Crystal record: Rh7Ni5 (Pmm2)

This crystal was modelled from Co7Ni5 (Pmm2) by replacing Co by Rh.

How was it computed?
Our DFT code relaxed the cell in PBEsol, with our DFT code's soft PAW datasets, plane waves to 420 eV, Gaussian smearing of 0.1 eV. That geometry also served for the hybrid HSE06 (our DFT code) and r2SCAN (VASP). A copy was also relaxed with the machine-learned potential SevenNet-l3i5.

Computing times, on virtual CPUs of a shared AMD EPYC server
Method | k-points | One run
PBEsol (our DFT code) | 12×4×5 | 3.2 min on 4 CPUs
r2SCAN (VASP) | 12×4×5 | not given
HSE06 (our DFT code) | 11×4×5 | 3.8 min on 16 CPUs
HSE12s (our DFT code) | 11×4×5 | 4 min on 16 CPUs
SevenNet-l3i5 | n/a | under 1 s on 1 CPU
One run is the wall time to compute the 12-atom cell from scratch, at fixed geometry with those k-points, plus any analysis of its bands, orbitals and charges, which differs between methods.

HSE06 tends to make a metal's bands too wide and its moments too large, so a GGA is often nearer to measurement. The density of states is a broadened average over interpolated bands, and can be 20% or more from the value at the Fermi level itself. Bulk Rh7Ni5 was computed with parallel spins. At its relaxed geometry under PBEsol, one antiparallel start ends within 15 meV per magnetic atom, so the true order is left open.

What does the calculation predict?
Formation energy (eV/atom): PBEsol gives 0.061, SevenNet-l3i5 gives 0.030
Spin moment per atom (μB): PBEsol gives 0.37, HSE06 gives 0.74, r2SCAN gives 0.69
Volume per atom (Å³): PBEsol gives 12.37, SevenNet-l3i5 gives 13.10
Density of states within 0.4 eV of E_F (states/eV per atom): PBEsol gives 1.62, HSE06 gives 0.54, r2SCAN gives 1.21

It has no band gap in PBEsol, and the states at the Fermi level are mainly Rh d and Ni d. It has none in HSE06 or HSE12s either.

What is known of its stability?
In PBEsol it is unstable against its elements.

Where are the atoms?
Orthorhombic, Pmm2 (No. 25), with a = 2.632 Å, b = 7.845 Å, c = 7.188 Å
Rh 1a (0, 0, 0.980), 1a (0, 0, 0.507), 1d (1/2, 1/2, 0.761), 2g (0, 0.336, 0.496), 2h (1/2, 0.168, 0.242)
Ni 1d (1/2, 1/2, 0.238), 2g (0, 0.334, 0.999), 2h (1/2, 0.174, 0.748)